Relaxed structures: CuBSSe

In CuBSSe, one S atom in 8 was replaced by P, As or Br. All runs used one cell of 32 atoms, in which the atoms and the lattice relaxed.

CuBSSe (I212121), relaxed in HISS:
{"group": "I2_12_12_1", "cell": {"a": 5.067, "b": 5.262, "c": 9.223}, "sites": [["B", "4c", 0, 0.25, 0.1182], ["Cu", "4c", 0, 0.25, 0.6101], ["S", "4b", 0.25, 0.435, 0], ["Se", "4a", 0.203, 0, 0.25]]}

P substituting for S in CuBSSe (I212121), 1 in 8, spin-polarized, relaxed in r2SCAN:
32
Lattice="5.0186 -5.2589 0.0277 5.0186 5.2589 0.0277 -4.9668 0 9.3337" pbc="T T T"
P 1.255 0.332 0.007
S 6.273 0.31 0.035
S 3.781 2.337 0.041
Cu 5.024 -1.332 1.046
Cu 5.134 3.955 0.983
B 2.514 1.32 1.132
B 7.544 1.312 1.132
Se 8.627 -0.008 2.346
Se 1.485 -2.661 2.381
Se 3.582 0.004 2.376
Se 1.479 2.642 2.365
B 2.532 -1.314 3.59
B 2.54 3.945 3.585
Cu -0.003 1.314 3.67
Cu 5.025 1.296 3.727
S 3.79 -2.309 4.701
S 1.262 -0.306 4.681
S 6.318 -0.306 4.722
S 3.79 2.953 4.701
Cu 2.564 -3.945 5.705
Cu 2.555 1.296 5.676
B 0.021 -1.314 5.79
B 5.048 -1.314 5.813
Se 1.082 -2.617 7.01
Se 3.997 0.004 7.027
Se 1.076 2.598 6.994
Se -1.048 -0.008 7.057
B 0.047 -3.939 8.243
B 0.036 1.312 8.271
Cu -2.573 -1.304 8.392
Cu 2.556 -1.332 8.357
S -1.22 -2.921 9.334

P substituting for S in CuBSSe (I212121), 1 in 8, spin-polarized, relaxed in PBEsol:
32
Lattice="4.961 -5.2193 0.0313 4.961 5.2193 0.0313 -4.9028 0 9.2975" pbc="T T T"
P 1.24 0.336 0.008
S 6.201 0.304 0.039
S 3.737 2.331 0.043
Cu 4.974 -1.324 1.031
Cu 5.081 3.906 0.969
B 2.491 1.313 1.134
B 7.461 1.301 1.137
Se 8.546 -0.012 2.339
Se 1.459 -2.644 2.377
Se 3.555 0.004 2.365
Se 1.454 2.622 2.361
B 2.504 -1.304 3.575
B 2.514 3.921 3.571
Cu -0.007 1.302 3.67
Cu 4.963 1.286 3.735
S 3.75 -2.293 4.688
S 1.251 -0.292 4.663
S 6.249 -0.292 4.713
S 3.75 2.93 4.688
Cu 2.537 1.286 5.641
Cu 2.545 -3.917 5.674
B 0.025 -1.299 5.773
B 4.996 -1.304 5.801
Se 1.085 -2.597 6.983
Se -1.046 -0.012 7.037
Se 3.945 0.004 7.01
Se 1.079 2.576 6.968
B 0.048 -3.906 8.211
B 0.039 1.301 8.239
Cu 2.526 -1.324 8.345
Cu -2.542 -1.314 8.375
S -1.198 -2.888 9.302

P substituting for S in CuBSSe (I212121), 1 in 8, spin-polarized, relaxed in r2SCAN+rVV10:
32
Lattice="4.998 -5.2446 0.0287 4.998 5.2446 0.0287 -4.9442 0 9.3044" pbc="T T T"
P 1.249 0.332 0.007
S 6.247 0.307 0.036
S 3.766 2.335 0.042
Cu 5.004 -1.329 1.04
Cu 5.115 3.94 0.978
B 2.504 1.318 1.132
B 7.514 1.308 1.131
Se 8.598 -0.009 2.339
Se 1.476 -2.655 2.375
Se 3.571 0.005 2.369
Se 1.469 2.636 2.359
B 2.521 -1.311 3.579
B 2.531 3.935 3.572
Cu -0.004 1.309 3.663
Cu 5.004 1.292 3.721
S 3.775 -2.303 4.688
S 1.256 -0.302 4.667
S 6.294 -0.302 4.709
S 3.775 2.943 4.688
Cu 2.556 -3.936 5.684
Cu 2.547 1.292 5.655
B 0.022 -1.31 5.775
B 5.029 -1.311 5.798
Se 1.084 -2.609 6.988
Se -1.047 -0.009 7.037
Se 3.979 0.005 7.007
Se 1.077 2.59 6.972
B 0.048 -3.927 8.216
B 0.037 1.308 8.245
Cu 2.546 -1.329 8.337
Cu -2.562 -1.304 8.369
S -1.213 -2.91 9.305

P substituting for S in CuBSSe (I212121), 1 in 8, spin-polarized, relaxed in HSE06:
32
Lattice="5.0521 -5.302 0.0318 5.0521 5.302 0.0318 -4.9919 0 9.243" pbc="T T T"
S 6.315 0.341 0.04
P 1.263 0.362 0.008
S 3.809 2.33 0.046
Cu 5.058 -1.345 1.048
Cu 5.18 3.989 0.975
B 2.541 1.335 1.136
B 7.594 1.323 1.129
Se 8.668 -0.009 2.324
Se 1.518 2.666 2.345
Se 1.52 -2.684 2.364
Se 3.584 0.004 2.36
B 2.568 3.978 3.549
B 2.549 -1.327 3.562
Cu 0.003 1.324 3.626
Cu 5.062 1.304 3.694
S 1.269 -0.336 4.64
S 3.819 -2.3 4.661
S 6.369 -0.336 4.682
S 3.819 3.004 4.661
Cu 2.576 1.304 5.629
Cu 2.584 -3.978 5.664
B 0.019 -1.324 5.742
B 5.09 -1.327 5.76
Se 1.069 -2.636 6.946
Se 1.066 2.618 6.927
Se -1.029 -0.009 6.999
Se 4.054 0.004 6.962
B 0.046 -3.967 8.155
B 0.044 1.323 8.194
Cu -2.593 -1.313 8.316
Cu 2.58 -1.345 8.274
S -1.223 -2.972 9.245

P substituting for S in CuBSSe (I212121), 1 in 8, spin-polarized, relaxed in HISS:
32
Lattice="5.0437 -5.2835 0.0328 5.0437 5.2835 0.0328 -4.9814 0 9.2068" pbc="T T T"
S 6.305 0.342 0.041
P 1.261 0.365 0.008
S 3.802 2.319 0.044
Cu 5.174 3.97 0.979
Cu 5.05 -1.34 1.057
B 2.539 1.335 1.134
B 7.583 1.317 1.127
Se 8.651 -0.011 2.314
Se 1.522 2.658 2.337
Se 1.526 -2.674 2.354
Se 3.573 0.005 2.353
B 2.567 3.964 3.536
B 2.545 -1.322 3.55
Cu 0.003 1.32 3.6
Cu 5.058 1.299 3.667
S 3.814 -2.29 4.644
S 1.267 -0.337 4.624
S 3.814 2.994 4.644
S 6.36 -0.337 4.665
Cu 2.57 1.299 5.622
Cu 2.581 -3.963 5.656
B 0.017 -1.319 5.72
B 5.083 -1.322 5.739
Se 1.062 -2.626 6.919
Se 4.055 0.005 6.936
Se 1.058 2.61 6.902
Se -1.023 -0.011 6.975
B 0.045 -3.949 8.122
Cu 2.578 -1.34 8.232
B 0.045 1.317 8.162
Cu -2.59 -1.313 8.277
S -1.218 -2.965 9.212

As substituting for S in CuBSSe (I212121), 1 in 8, spin-polarized, relaxed in r2SCAN:
32
Lattice="5.0503 -5.2648 0.0348 5.0503 5.2648 0.0348 -4.9857 0 9.3466" pbc="T T T"
As 1.263 0.274 0.009
S 6.313 0.318 0.043
S 3.801 2.339 0.043
Cu 5.075 -1.342 1.055
B 7.588 1.319 1.143
Cu 5.079 3.887 1.087
B 2.578 1.332 1.18
Se 1.512 -2.66 2.398
Se 3.642 0.006 2.401
Se 8.667 0.009 2.382
Se 1.512 2.652 2.38
B 2.565 -1.308 3.603
B 2.554 3.963 3.613
Cu 0.009 1.328 3.669
Cu 5.075 1.31 3.755
S 3.82 -2.307 4.717
S 1.279 -0.3 4.674
S 3.82 2.969 4.717
S 6.361 -0.3 4.759
Cu 2.581 -3.937 5.73
Cu 2.565 1.31 5.679
B 0.036 -1.302 5.786
B 5.075 -1.308 5.831
Se 1.078 -2.613 7.019
Se 3.998 0.006 7.033
Se 1.078 2.605 7.001
Se -1.027 0.009 7.051
B 0.011 -3.932 8.219
Cu -2.489 -1.378 8.312
B 0.052 1.319 8.291
Cu 2.565 -1.342 8.379
S -1.211 -2.926 9.356

As substituting for S in CuBSSe (I212121), 1 in 8, spin-polarized, relaxed in PBEsol:
32
Lattice="4.9914 -5.2244 0.0392 4.9914 5.2244 0.0392 -4.9191 0 9.3137" pbc="T T T"
As 1.248 0.279 0.01
S 6.239 0.314 0.049
S 3.753 2.333 0.043
Cu 5.028 -1.333 1.041
B 7.504 1.308 1.148
Cu 5.029 3.841 1.078
B 2.556 1.325 1.184
Se 1.488 -2.644 2.397
Se 3.615 0.004 2.391
Se 8.584 0.006 2.378
Se 1.487 2.631 2.378
B 2.537 -1.297 3.59
B 2.529 3.937 3.601
Cu 0.006 1.316 3.669
Cu 5.011 1.298 3.766
S 3.78 -2.291 4.706
S 1.267 -0.287 4.658
S 3.78 2.945 4.706
S 6.292 -0.287 4.753
Cu 2.548 1.298 5.646
Cu 2.562 -3.908 5.703
B 0.039 -1.288 5.771
B 5.023 -1.297 5.822
Se 1.081 -2.593 6.995
Se -1.025 0.006 7.034
Se 3.944 0.004 7.02
Se 1.08 2.58 6.975
B 0.012 -3.899 8.188
Cu -2.461 -1.384 8.295
B 0.055 1.308 8.263
Cu 2.532 -1.333 8.371
S -1.185 -2.892 9.329

As substituting for S in CuBSSe (I212121), 1 in 8, spin-polarized, relaxed in r2SCAN+rVV10:
32
Lattice="5.0294 -5.2503 0.0362 5.0294 5.2503 0.0362 -4.9622 0 9.3155" pbc="T T T"
As 1.257 0.276 0.009
S 6.287 0.316 0.045
S 3.784 2.336 0.043
Cu 5.056 -1.339 1.049
B 7.558 1.315 1.143
Cu 5.063 3.873 1.082
B 2.569 1.33 1.179
Se 1.504 -2.655 2.393
Se 3.631 0.006 2.393
Se 8.637 0.007 2.375
Se 1.503 2.645 2.374
B 2.555 -1.304 3.59
B 2.545 3.952 3.6
Cu 0.007 1.323 3.659
Cu 5.053 1.306 3.749
S 3.806 -2.301 4.703
S 1.274 -0.296 4.659
S 6.337 -0.296 4.747
S 3.806 2.96 4.703
Cu 2.574 -3.927 5.71
Cu 2.558 1.306 5.657
B 0.037 -1.298 5.77
B 5.057 -1.304 5.815
Se 1.079 -2.606 6.996
Se -1.026 0.007 7.031
Se 3.98 0.006 7.013
Se 1.078 2.596 6.977
B 0.013 -3.92 8.191
Cu -2.481 -1.377 8.288
B 0.053 1.315 8.263
Cu 2.555 -1.339 8.357
S -1.202 -2.914 9.327

As substituting for S in CuBSSe (I212121), 1 in 8, spin-polarized, relaxed in HSE06:
32
Lattice="5.0837 -5.3111 0.0405 5.0837 5.3111 0.0405 -5.0073 0 9.2507" pbc="T T T"
As 1.271 0.311 0.01
S 3.83 2.333 0.047
S 6.355 0.35 0.051
Cu 5.108 -1.357 1.061
B 7.639 1.329 1.143
Cu 5.13 3.917 1.071
B 2.607 1.35 1.183
Se 1.55 -2.684 2.381
Se 3.645 0.007 2.387
Se 8.71 0.006 2.359
Se 1.553 2.678 2.361
B 2.583 -1.321 3.574
Cu 0.013 1.339 3.622
B 2.584 3.999 3.577
Cu 5.115 1.319 3.723
S 1.288 -0.33 4.632
S 3.851 -2.299 4.676
S 6.414 -0.33 4.72
S 3.851 3.024 4.676
Cu 2.586 1.319 5.629
Cu 2.606 -3.972 5.69
B 0.034 -1.312 5.735
B 5.119 -1.321 5.778
Se 1.068 2.627 6.93
Se 1.065 -2.633 6.95
Se -1.008 0.006 6.993
Se 4.057 0.007 6.965
B 0.011 -3.961 8.128
Cu -2.511 -1.394 8.241
B 0.063 1.329 8.209
Cu 2.594 -1.357 8.291
S -1.212 -2.978 9.265

As substituting for S in CuBSSe (I212121), 1 in 8, spin-polarized, relaxed in HISS:
32
Lattice="5.0752 -5.291 0.0405 5.0752 5.291 0.0405 -4.9987 0 9.2167" pbc="T T T"
As 1.269 0.311 0.01
S 3.824 2.321 0.045
S 6.344 0.352 0.051
Cu 5.098 -1.35 1.069
B 7.626 1.323 1.141
Cu 5.12 3.897 1.075
B 2.603 1.346 1.179
Se 8.69 0.005 2.349
Se 1.554 -2.672 2.371
Se 3.631 0.008 2.379
Se 1.557 2.669 2.353
B 2.578 -1.315 3.562
Cu 0.013 1.334 3.597
B 2.582 3.984 3.563
Cu 5.109 1.315 3.696
S 1.286 -0.332 4.616
S 3.845 -2.287 4.659
S 6.403 -0.332 4.701
S 3.845 3.015 4.659
Cu 2.58 1.315 5.622
Cu 2.601 -3.957 5.681
B 0.032 -1.307 5.715
B 5.111 -1.315 5.756
Se 1.057 -2.622 6.925
Se 4.058 0.008 6.939
Se 1.06 2.619 6.906
Se -1.001 0.005 6.969
B 0.011 -3.945 8.099
Cu -2.506 -1.394 8.203
Cu 2.591 -1.35 8.249
B 0.063 1.323 8.177
S -1.21 -2.97 9.232

Br substituting for S in CuBSSe (I212121), 1 in 8, relaxed in r2SCAN (doubtful: the result may have an error that comes from the set-up or the analysis):
32
Lattice="5.1445 -5.2791 0.0964 5.1019 5.2369 0.0005 -5.0323 -0.0653 9.3681" pbc="T T T"
Br 1.47 0.185 0.061
S 3.819 2.295 0.052
S 3.926 -3.012 0.183
Cu 5.293 -1.391 1.083
B 7.651 1.318 1.16
Cu 5.029 3.787 1.2
B 2.762 1.238 1.275
Se 1.534 -2.635 2.449
Se 8.715 -0.041 2.43
Se 1.568 2.546 2.378
Se 3.804 -0.068 2.467
Cu 0.018 1.25 3.624
B 2.586 3.888 3.609
B 2.631 -1.322 3.661
Cu 5.232 1.257 3.807
S 3.863 -2.404 4.74
S 1.397 -0.243 4.723
S 3.93 2.967 4.661
S 6.446 -0.412 4.822
B 0.129 -1.245 5.741
Cu 2.583 -3.976 5.829
B 5.114 -1.404 5.832
Cu 2.908 1.537 6.091
Se 0.957 -2.681 7.003
Se -1.019 -0.028 7.016
Se 0.994 2.572 7.039
Se 4.02 -0.265 7.158
B 4.317 1.717 7.689
Cu -2.141 -1.849 8.008
B 0.031 1.229 8.306
Cu 2.452 -1.552 8.493
S 1.35 0.264 9.405

Br substituting for S in CuBSSe (I212121), 1 in 8, relaxed in PBEsol (doubtful: the result may have an error that comes from the set-up or the analysis):
32
Lattice="5.085 -5.2325 0.0939 5.0358 5.1836 -0.0053 -4.9779 -0.0645 9.3303" pbc="T T T"
Br 1.445 0.185 0.029
S 3.765 2.289 0.048
S 3.893 -2.985 0.179
Cu 5.243 -1.385 1.054
B 7.555 1.311 1.154
Cu 4.98 3.776 1.165
B 2.724 1.221 1.26
Se 1.499 -2.601 2.443
Se 3.775 -0.076 2.444
Se 8.61 -0.045 2.413
Se 1.536 2.515 2.362
B 2.602 -1.305 3.642
Cu 0.013 1.235 3.621
B 2.551 3.841 3.592
Cu 5.163 1.242 3.807
S 3.883 2.927 4.647
S 3.812 -2.394 4.716
S 1.395 -0.213 4.716
S 6.365 -0.41 4.795
B 0.129 -1.226 5.725
Cu 2.546 -3.94 5.785
B 5.05 -1.401 5.806
Cu 2.855 1.465 6.027
Se 0.95 -2.662 6.975
Se -1.029 -0.03 6.985
Se 0.981 2.534 6.996
Se 3.969 -0.294 7.153
B 4.252 1.685 7.646
Cu -2.125 -1.832 7.986
B 0.014 1.222 8.269
Cu 2.39 -1.545 8.488
S 1.322 0.266 9.363

Br substituting for S in CuBSSe (I212121), 1 in 8, relaxed in r2SCAN+rVV10 (doubtful: the result may have an error that comes from the set-up or the analysis):
32
Lattice="5.1243 -5.262 0.0949 5.0781 5.2162 -0.0034 -5.0153 -0.0657 9.3343" pbc="T T T"
Br 1.458 0.184 0.043
S 3.801 2.291 0.049
S 3.914 -3.002 0.183
Cu 5.274 -1.387 1.071
B 7.616 1.315 1.155
Cu 5.011 3.787 1.181
B 2.748 1.232 1.265
Se 1.52 -2.621 2.439
Se 8.676 -0.043 2.417
Se 1.555 2.534 2.365
Se 3.791 -0.071 2.452
B 2.62 -1.317 3.645
Cu 0.018 1.243 3.613
B 2.571 3.87 3.592
Cu 5.208 1.249 3.796
S 3.911 2.951 4.641
S 3.845 -2.401 4.72
S 1.397 -0.233 4.711
S 6.416 -0.413 4.801
B 0.129 -1.24 5.724
Cu 2.571 -3.963 5.804
B 5.092 -1.405 5.811
Cu 2.885 1.501 6.049
Se 0.954 -2.676 6.979
Se -1.024 -0.03 6.99
Se 0.991 2.555 7.005
Se 4.005 -0.278 7.143
B 4.291 1.704 7.655
Cu -2.142 -1.837 7.989
B 0.024 1.225 8.272
Cu 2.43 -1.552 8.47
S 1.339 0.263 9.367

Br substituting for S in CuBSSe (I212121), 1 in 8, relaxed in HSE06 (doubtful: the result may have an error that comes from the set-up or the analysis):
32
Lattice="5.1881 -5.3208 0.1004 5.1379 5.2713 0.0029 -5.0648 -0.0644 9.282" pbc="T T T"
Br 1.487 0.226 0.072
S 3.863 2.281 0.056
S 3.947 -3.062 0.177
Cu 5.322 -1.404 1.091
B 7.704 1.316 1.155
Cu 5.078 3.82 1.203
B 2.788 1.243 1.269
Se 1.577 -2.653 2.431
Se 8.755 -0.043 2.408
Se 1.608 2.567 2.353
Se 3.814 -0.069 2.458
B 2.661 -1.337 3.635
Cu 0.029 1.253 3.577
B 2.6 3.923 3.573
Cu 5.278 1.266 3.773
S 3.953 3.019 4.614
S 3.905 -2.401 4.704
S 1.412 -0.278 4.686
S 6.501 -0.442 4.787
B 0.115 -1.258 5.689
Cu 2.612 -3.999 5.803
B 5.169 -1.424 5.786
Cu 2.912 1.53 6.017
Se 0.919 -2.707 6.932
Se -0.997 -0.025 6.956
Se 1.002 2.598 6.983
Se 4.068 -0.272 7.087
B 4.369 1.671 7.638
Cu -2.167 -1.829 7.954
B 0.05 1.238 8.229
Cu 2.484 -1.584 8.398
S 1.369 0.282 9.316
